Relaxed structures: Ga3AlP2As2

In Ga3AlP2As2, one P atom in 8 (next to 4 Ga) was replaced by C or Si. All runs used one cell of 32 atoms, in which the atoms and the lattice relaxed.

Ga3AlP2As2 (Pm), relaxed in HSE06:
{"group": "Pm", "cell": {"a": 5.571, "b": 3.941, "c": 7.885, "beta": 90.03}, "sites": [["Al", "1b", 0.4921, 0.5, 0.2432], ["As", "1a", 0.7499, 0, 0.2464], ["As", "1b", 0.2507, 0.5, 0.5033], ["Ga", "1a", 0.008, 0, 0.9933], ["Ga", "1a", 0.9917, 0, 0.5071], ["Ga", "1b", 0.5078, 0.5, 0.7565], ["P", "1a", 0.7497, 0, 0.7539], ["P", "1b", 0.2501, 0.5, 0.9962]]}

C substituting for P (next to 4 Ga) in Ga3AlP2As2 (Pm), 1 in 8, relaxed in r2SCAN:
32
Lattice="-5.5013 -7.7712 -0.0013 -5.5013 7.7712 -0.0013 5.4995 0 -7.8029" pbc="T T T"
Ga 0.047 0 -7.785
Ga 0.069 -3.872 -7.721
P -4.175 -1.903 -7.746
P 1.419 -1.918 -7.732
P -4.175 1.903 -7.746
P 1.419 1.918 -7.732
Ga 0.069 3.872 -7.721
Ga -5.645 0 -7.496
P -1.392 -3.952 -5.881
Ga -2.718 -1.979 -5.902
Ga 2.972 -1.674 -5.909
P -1.38 0 -5.887
C 4.123 0 -5.89
Ga 2.972 1.674 -5.909
Ga -2.718 1.979 -5.902
P -1.392 3.952 -5.881
Ga -5.742 0 -4.231
Ga -0.029 -3.875 -3.978
As 1.429 -1.924 -3.971
As 1.429 1.924 -3.971
Ga -0.029 3.875 -3.978
As -4.167 -1.892 -3.95
Ga -0.045 0 -3.933
As -4.167 1.892 -3.95
As -6.852 0 -1.998
Al -2.825 -5.853 -1.882
As -6.868 -3.882 -1.921
Al -2.818 -1.923 -1.911
As -1.35 0 -1.868
Al -2.818 1.923 -1.911
As -6.868 3.882 -1.921
Al -2.825 5.853 -1.882

C substituting for P (next to 4 Ga) in Ga3AlP2As2 (Pm), 1 in 8, relaxed in PBEsol:
32
Lattice="-5.4917 -7.7522 -0.0013 -5.4917 7.7522 -0.0013 5.4899 0 -7.7879" pbc="T T T"
Ga 0.049 0 -7.768
Ga 0.071 -3.863 -7.702
P -4.173 -1.893 -7.727
P 1.417 -1.915 -7.709
P -4.173 1.893 -7.727
P 1.417 1.915 -7.709
Ga 0.071 3.863 -7.702
Ga -5.636 0 -7.476
P -1.395 -3.946 -5.872
Ga -2.711 -1.974 -5.892
Ga 2.972 -1.668 -5.901
P -1.378 0 -5.877
C 4.114 0 -5.881
Ga 2.972 1.668 -5.901
Ga -2.711 1.974 -5.892
P -1.395 3.946 -5.872
Ga -5.737 0 -4.229
Ga -0.03 -3.867 -3.973
As 1.43 -1.921 -3.971
As 1.43 1.921 -3.971
Ga -0.03 3.867 -3.973
As -4.163 -1.881 -3.945
Ga -0.044 0 -3.929
As -4.163 1.881 -3.945
As -6.832 0 -1.998
Al -2.825 -5.84 -1.876
As -6.852 -3.872 -1.916
Al -2.817 -1.917 -1.905
As -1.338 0 -1.861
Al -2.817 1.917 -1.905
As -6.852 3.872 -1.916
Al -2.825 5.84 -1.876

C substituting for P (next to 4 Ga) in Ga3AlP2As2 (Pm), 1 in 8, relaxed in HSE06:
32
Lattice="-5.5234 -7.7757 -0.0018 -5.5234 7.7757 -0.0018 5.5208 0 -7.8129" pbc="T T T"
P -4.192 -1.902 -7.758
Ga 0.05 0 -7.797
P -4.192 1.902 -7.758
Ga 0.071 -3.874 -7.732
P 1.426 -1.919 -7.742
P 1.426 1.919 -7.742
Ga 0.071 3.874 -7.732
Ga -5.669 0 -7.505
P -1.398 -3.955 -5.891
Ga -2.727 -1.979 -5.912
Ga 2.989 -1.673 -5.919
P -1.384 0 -5.897
C 4.141 0 -5.899
Ga 2.989 1.673 -5.919
Ga -2.727 1.979 -5.912
P -1.398 3.955 -5.891
Ga -5.772 0 -4.239
Ga -0.034 -3.878 -3.981
As -4.182 -1.891 -3.954
As 1.439 -1.925 -3.976
As -4.182 1.891 -3.954
As 1.439 1.925 -3.976
Ga -0.034 3.878 -3.981
Ga -0.049 0 -3.939
As -6.881 0 -2.001
Al -2.841 -5.857 -1.883
As -6.899 -3.884 -1.923
Al -2.834 -1.923 -1.911
As -1.356 0 -1.87
Al -2.834 1.923 -1.911
As -6.899 3.884 -1.923
Al -2.841 5.857 -1.883

Si substituting for P (next to 4 Ga) in Ga3AlP2As2 (Pm), 1 in 8, relaxed in r2SCAN:
32
Lattice="-5.5726 -7.8773 -0.0011 -5.5726 7.8773 -0.0011 5.571 0 -7.8801" pbc="T T T"
P -4.171 -1.974 -7.861
P 1.377 -1.982 -7.85
P -4.171 1.974 -7.861
P 1.377 1.982 -7.85
Ga 0.036 -3.946 -7.827
Ga -5.518 0 -7.82
Ga 0.049 0 -7.813
Ga 0.036 3.946 -7.827
Ga -2.743 -5.904 -5.969
Ga -2.748 -1.962 -5.964
Ga -2.748 1.962 -5.964
Ga -2.743 5.904 -5.969
P -1.406 -3.926 -5.942
P -1.4 0 -5.94
Si 4.167 0 -5.939
P -1.406 3.926 -5.942
Ga -0.057 -3.947 -4
As -4.166 -1.972 -3.959
As 1.387 -1.98 -3.972
Ga -5.621 0 -3.995
Ga -0.044 0 -4.006
As -4.166 1.972 -3.959
As 1.387 1.98 -3.972
Ga -0.057 3.947 -4
Al -2.824 -5.907 -1.927
As -6.963 -3.94 -1.946
Al -2.824 -1.967 -1.907
As -6.953 0 -1.929
As -1.378 0 -1.949
Al -2.824 1.967 -1.907
As -6.963 3.94 -1.946
Al -2.824 5.907 -1.927

Si substituting for P (next to 4 Ga) in Ga3AlP2As2 (Pm), 1 in 8, relaxed in PBEsol:
32
Lattice="-5.5637 -7.8603 -0.0013 -5.5637 7.8603 -0.0013 5.5618 0 -7.866" pbc="T T T"
Ga 0.037 -3.939 -7.811
P -4.166 -1.97 -7.844
P 1.371 -1.978 -7.831
Ga -5.505 0 -7.804
Ga 0.051 0 -7.795
P -4.166 1.97 -7.844
P 1.371 1.978 -7.831
Ga 0.037 3.939 -7.811
Ga -2.737 -5.889 -5.961
Ga -2.741 -1.958 -5.955
Ga -2.741 1.958 -5.955
Ga -2.737 5.889 -5.961
P -1.406 -3.917 -5.934
P -1.4 0 -5.931
Si 4.158 0 -5.93
P -1.406 3.917 -5.934
Ga -0.06 -3.94 -3.996
As -4.159 -1.967 -3.955
As 1.385 -1.977 -3.97
Ga -5.614 0 -3.991
Ga -0.047 0 -4.003
As -4.159 1.967 -3.955
As 1.385 1.977 -3.97
Ga -0.06 3.94 -3.996
Al -2.823 -5.895 -1.923
As -6.948 -3.932 -1.942
Al -2.823 -1.962 -1.9
As -6.935 0 -1.924
As -1.369 0 -1.943
Al -2.823 1.962 -1.9
As -6.948 3.932 -1.942
Al -2.823 5.895 -1.923

Si substituting for P (next to 4 Ga) in Ga3AlP2As2 (Pm), 1 in 8, relaxed in HSE06:
32
Lattice="-5.5955 -7.8978 -0.0018 -5.5955 7.8978 -0.0018 5.593 0 -7.8819" pbc="T T T"
P -4.186 -1.981 -7.865
P 1.377 -1.989 -7.856
P -4.186 1.981 -7.865
P 1.377 1.989 -7.856
Ga 0.034 -3.958 -7.832
Ga -5.522 0 -7.823
Ga 0.051 0 -7.82
Ga 0.034 3.958 -7.832
Ga -2.757 -5.916 -5.973
Ga -2.753 -1.969 -5.966
Ga -2.753 1.969 -5.966
Ga -2.757 5.916 -5.973
P -1.412 -3.937 -5.945
P -1.406 0 -5.943
Si 4.174 0 -5.943
P -1.412 3.937 -5.945
Ga -0.06 -3.958 -3.999
As -4.181 -1.98 -3.961
As 1.388 -1.988 -3.969
Ga -5.627 0 -3.998
Ga -0.042 0 -4.003
As -4.181 1.98 -3.961
As 1.388 1.988 -3.969
Ga -0.06 3.958 -3.999
Al -2.837 -5.921 -1.929
As -6.997 -3.95 -1.946
Al -2.838 -1.975 -1.903
As -6.989 0 -1.937
As -1.394 0 -1.94
Al -2.838 1.975 -1.903
As -6.997 3.95 -1.946
Al -2.837 5.921 -1.929
